Relaxed structures: PuIr2

In PuIr2, one Pu atom in 8 was replaced by Sc, Y or Ta. All runs used one cell of 24 atoms, in which the atoms and the lattice relaxed.

PuIr2 (Fd-3m), spin-polarized, relaxed in rVV10:
{"group": "Fd-3m", "origin": 2, "cell": {"a": 7.654}, "sites": [["Ir", "16c", 0, 0, 0], ["Pu", "8b", 0.125, 0.125, 0.625]]}

Sc substituting for Pu in PuIr2 (Fd-3m), 1 in 8, spin-polarized, relaxed in PBEsol:
{"group": "P-43m", "cell": {"a": 7.46}, "sites": [["Ir", "4e", 0.1254, 0.1254, 0.8746], ["Ir", "12i", 0.1266, 0.3759, 0.6241], ["Pu", "3d", 0, 0, 0.5], ["Pu", "4e", 0.25, 0.25, 0.25], ["Sc", "1b", 0.5, 0.5, 0.5]]}

Sc substituting for Pu in PuIr2 (Fd-3m), 1 in 8, spin-polarized, relaxed in rVV10:
{"group": "P-43m", "cell": {"a": 7.632}, "sites": [["Ir", "4e", 0.1254, 0.1254, 0.8746], ["Ir", "12i", 0.1274, 0.3763, 0.6237], ["Pu", "3d", 0, 0, 0.5], ["Pu", "4e", 0.2508, 0.2508, 0.2508], ["Sc", "1b", 0.5, 0.5, 0.5]]}

Y substituting for Pu in PuIr2 (Fd-3m), 1 in 8, spin-polarized, relaxed in PBEsol:
{"group": "P-43m", "cell": {"a": 7.481}, "sites": [["Ir", "4e", 0.1254, 0.1254, 0.8746], ["Ir", "12i", 0.1234, 0.3745, 0.6255], ["Pu", "3d", 0, 0, 0.5], ["Pu", "4e", 0.2476, 0.2476, 0.2476], ["Y", "1b", 0.5, 0.5, 0.5]]}

Y substituting for Pu in PuIr2 (Fd-3m), 1 in 8, spin-polarized, relaxed in rVV10:
{"group": "P-43m", "cell": {"a": 7.653}, "sites": [["Ir", "4e", 0.1254, 0.1254, 0.8746], ["Ir", "12i", 0.1242, 0.3749, 0.6251], ["Pu", "3d", 0, 0, 0.5], ["Pu", "4e", 0.2483, 0.2483, 0.2483], ["Y", "1b", 0.5, 0.5, 0.5]]}

Ta substituting for Pu in PuIr2 (Fd-3m), 1 in 8, spin-polarized, relaxed in PBEsol:
{"group": "P-43m", "cell": {"a": 7.446}, "sites": [["Ir", "4e", 0.1255, 0.1255, 0.8745], ["Ir", "12i", 0.1312, 0.3781, 0.6219], ["Pu", "3d", 0, 0, 0.5], ["Pu", "4e", 0.249, 0.249, 0.249], ["Ta", "1b", 0.5, 0.5, 0.5]]}

Ta substituting for Pu in PuIr2 (Fd-3m), 1 in 8, spin-polarized, relaxed in rVV10:
{"group": "P-43m", "cell": {"a": 7.618}, "sites": [["Ir", "4e", 0.1255, 0.1255, 0.8745], ["Ir", "12i", 0.132, 0.3785, 0.6215], ["Pu", "3d", 0, 0, 0.5], ["Pu", "4e", 0.2498, 0.2498, 0.2498], ["Ta", "1b", 0.5, 0.5, 0.5]]}
